Na2MgZrSeS3 (Pm)

This crystal was modelled from Li2MgZrSe4 (P2/m) by replacing 75% of the Se by S in an ordered pattern, then replacing Li by Na.

Structure relaxed by PBEsol in the program VASP. Also run on that structure: the hybrid HSE06 (VASP). Relaxed separately: the machine-learned potential PET-MAD-S 1.6.

Computing times, on virtual CPUs of a shared AMD EPYC server
Method | k-points | One run
PBEsol (VASP) | 4×7×4 | 2 min on 1 CPU
HSE06 (VASP) | 3×4×3 | 4.8 min on 16 CPUs
PET-MAD-S 1.6 | n/a | under 1 s on 1 CPU
One run is the wall time to compute the 8-atom cell from scratch, at fixed geometry with those k-points, plus any analysis of its bands, orbitals and charges, which differs between methods. Semilocal runs correct the energies, forces and stresses of HSE06 (VASP) for a coarse k-mesh, and a single run's time leaves them out.

The formation energy's elemental references include the S8 molecule. The HSE06 k-mesh is coarse, which can put its gap about 0.05 eV off.

The crystal is monoclinic (Pm). Its primitive cell in JSON:
{"lattice_angstrom": [[6.5248, 0.0, -0.0199], [0.0, 3.7888, 0.0], [-2.1611, 0.0, 6.6434]], "species": ["Na", "Na", "Mg", "S", "S", "S", "Se", "Zr"], "fractional": [[0.0076, 0.0, 0.0106], [0.4938, 0.5, 0.0003], [0.0007, 0.5, 0.494], [0.2417, 0.0, 0.7059], [0.7532, 0.0, 0.2857], [0.2673, 0.5, 0.2799], [0.7418, 0.5, 0.7298], [0.4939, 0.0, 0.4938]]}

Property | PBEsol | HSE06 | PET-MAD-S 1.6
Band gap (eV) | 0.83 | 1.74 | n/a
Formation energy (eV/atom) | −1.418 | n/a | −1.676
Volume per atom (Å³) | 20.51 | n/a | 20.87
Bulk modulus (GPa) | 50 | n/a | 50
Harmonic-mean electron mass (m_e) | 0.457 | 0.506 | n/a
Harmonic-mean hole mass (m_e) | 0.59 | 0.61 | n/a

In PBEsol the gap is direct; the valence edge is mainly S p and Se p; the conduction edge is mainly Zr d.

At 0 K, PBEsol finds no imaginary vibration at the zone centre.